Relaxed structures: ZrIr2In

In ZrIr2In, every Ir atom was replaced by Cu, Pt or Au. Each began in the structure of ZrIr2In, and the atoms and the lattice relaxed within its symmetry.

ZrIr2In (Pmmm), relaxed in PBEsol (our DFT code):
{"group": "Pmmm", "cell": {"a": 3.095, "b": 3.618, "c": 6.051}, "sites": [["In", "1h", 0.5, 0.5, 0.5], ["Ir", "2q", 0, 0, 0.2478], ["Zr", "1f", 0.5, 0.5, 0]]}

ZrIr2In (Pmmm), relaxed in LDA (VASP):
{"group": "Pmmm", "cell": {"a": 3.082, "b": 3.602, "c": 6.015}, "sites": [["In", "1h", 0.5, 0.5, 0.5], ["Ir", "2q", 0, 0, 0.2484], ["Zr", "1f", 0.5, 0.5, 0]]}

ZrIr2In (Pmmm), relaxed in vdW-DF3-opt1 (Quantum ESPRESSO):
{"group": "Pmmm", "cell": {"a": 3.108, "b": 3.625, "c": 6.065}, "sites": [["In", "1h", 0.5, 0.5, 0.5], ["Ir", "2q", 0, 0, 0.2479], ["Zr", "1f", 0.5, 0.5, 0]]}

ZrIr2In (Pmmm), relaxed in HSE06 (our DFT code):
{"group": "Pmmm", "cell": {"a": 3.103, "b": 3.613, "c": 6.1}, "sites": [["In", "1h", 0.5, 0.5, 0.5], ["Ir", "2q", 0, 0, 0.2463], ["Zr", "1f", 0.5, 0.5, 0]]}

ZrIr2In (Pmmm), relaxed in HISS (our DFT code):
{"group": "Pmmm", "cell": {"a": 3.088, "b": 3.605, "c": 6.083}, "sites": [["In", "1h", 0.5, 0.5, 0.5], ["Ir", "2q", 0, 0, 0.2469], ["Zr", "1f", 0.5, 0.5, 0]]}

ZrCu2In (Pmmm), relaxed in PBEsol (our DFT code):
{"group": "Pmmm", "cell": {"a": 2.976, "b": 3.218, "c": 6.855}, "sites": [["Cu", "2q", 0, 0, 0.2567], ["In", "1h", 0.5, 0.5, 0.5], ["Zr", "1f", 0.5, 0.5, 0]]}

ZrCu2In (Pmmm), relaxed in HSE06 (our DFT code):
{"group": "Pmmm", "cell": {"a": 3.053, "b": 3.344, "c": 6.683}, "sites": [["Cu", "2q", 0, 0, 0.2556], ["In", "1h", 0.5, 0.5, 0.5], ["Zr", "1f", 0.5, 0.5, 0]]}

ZrCu2In (Pmmm), relaxed in HISS (our DFT code):
{"group": "Pmmm", "cell": {"a": 3.108, "b": 3.217, "c": 6.766}, "sites": [["Cu", "2q", 0, 0, 0.2584], ["In", "1h", 0.5, 0.5, 0.5], ["Zr", "1f", 0.5, 0.5, 0]]}

ZrPt2In (Pmmm), relaxed in r2SCAN (our DFT code):
{"group": "Pmmm", "cell": {"a": 3.402, "b": 3.405, "c": 6.397}, "sites": [["In", "1h", 0.5, 0.5, 0.5], ["Pt", "2q", 0, 0, 0.2321], ["Zr", "1f", 0.5, 0.5, 0]]}

ZrPt2In (started in Pmmm), relaxed in PBEsol (our DFT code):
{"group": "P4/mmm", "cell": {"a": 3.401, "c": 6.27}, "sites": [["In", "1d", 0.5, 0.5, 0.5], ["Pt", "2g", 0, 0, 0.2318], ["Zr", "1c", 0.5, 0.5, 0]]}

ZrPt2In (Pmmm), relaxed in HSE06 (our DFT code):
{"group": "Pmmm", "cell": {"a": 3.392, "b": 3.407, "c": 6.41}, "sites": [["In", "1h", 0.5, 0.5, 0.5], ["Pt", "2q", 0, 0, 0.2268], ["Zr", "1f", 0.5, 0.5, 0]]}

ZrPt2In (Pmmm), relaxed in HISS (our DFT code):
{"group": "Pmmm", "cell": {"a": 3.39, "b": 3.394, "c": 6.391}, "sites": [["In", "1h", 0.5, 0.5, 0.5], ["Pt", "2q", 0, 0, 0.2275], ["Zr", "1f", 0.5, 0.5, 0]]}

ZrAu2In (Pmmm), relaxed in PBEsol (our DFT code):
{"group": "Pmmm", "cell": {"a": 3.11, "b": 3.298, "c": 7.508}, "sites": [["Au", "2q", 0, 0, 0.2454], ["In", "1h", 0.5, 0.5, 0.5], ["Zr", "1f", 0.5, 0.5, 0]]}

ZrAu2In (Pmmm), relaxed in LDA (VASP):
{"group": "Pmmm", "cell": {"a": 3.068, "b": 3.286, "c": 7.462}, "sites": [["Au", "2q", 0, 0, 0.2466], ["In", "1h", 0.5, 0.5, 0.5], ["Zr", "1f", 0.5, 0.5, 0]]}

ZrAu2In (Pmmm), relaxed in vdW-DF3-opt1 (Quantum ESPRESSO):
{"group": "Pmmm", "cell": {"a": 3.137, "b": 3.321, "c": 7.503}, "sites": [["Au", "2q", 0, 0, 0.2437], ["In", "1h", 0.5, 0.5, 0.5], ["Zr", "1f", 0.5, 0.5, 0]]}

ZrAu2In (Pmmm), relaxed in HSE06 (our DFT code):
{"group": "Pmmm", "cell": {"a": 3.065, "b": 3.448, "c": 7.484}, "sites": [["Au", "2q", 0, 0, 0.2456], ["In", "1h", 0.5, 0.5, 0.5], ["Zr", "1f", 0.5, 0.5, 0]]}

ZrAu2In (Pmmm), held on the lattice of ZrIr2In, relaxed in r2SCAN (our DFT code):
{"group": "Pmmm", "cell": {"a": 3.114, "b": 3.633, "c": 6.099}, "sites": [["Au", "2q", 0, 0, 0.2474], ["In", "1h", 0.5, 0.5, 0.5], ["Zr", "1f", 0.5, 0.5, 0]]}

ZrAu2In (Pmmm), held on the lattice of ZrIr2In, relaxed in PBEsol (our DFT code):
{"group": "Pmmm", "cell": {"a": 3.095, "b": 3.618, "c": 6.051}, "sites": [["Au", "2q", 0, 0, 0.2466], ["In", "1h", 0.5, 0.5, 0.5], ["Zr", "1f", 0.5, 0.5, 0]]}

ZrAu2In (Pmmm), held on the lattice of ZrIr2In, relaxed in HSE06 (our DFT code):
{"group": "Pmmm", "cell": {"a": 3.102, "b": 3.614, "c": 6.1}, "sites": [["Au", "2q", 0, 0, 0.2469], ["In", "1h", 0.5, 0.5, 0.5], ["Zr", "1f", 0.5, 0.5, 0]]}

ZrAu2In (Pmmm), held on the lattice of ZrIr2In, relaxed in HISS (our DFT code):
{"group": "Pmmm", "cell": {"a": 3.088, "b": 3.606, "c": 6.083}, "sites": [["Au", "2q", 0, 0, 0.248], ["In", "1h", 0.5, 0.5, 0.5], ["Zr", "1f", 0.5, 0.5, 0]]}
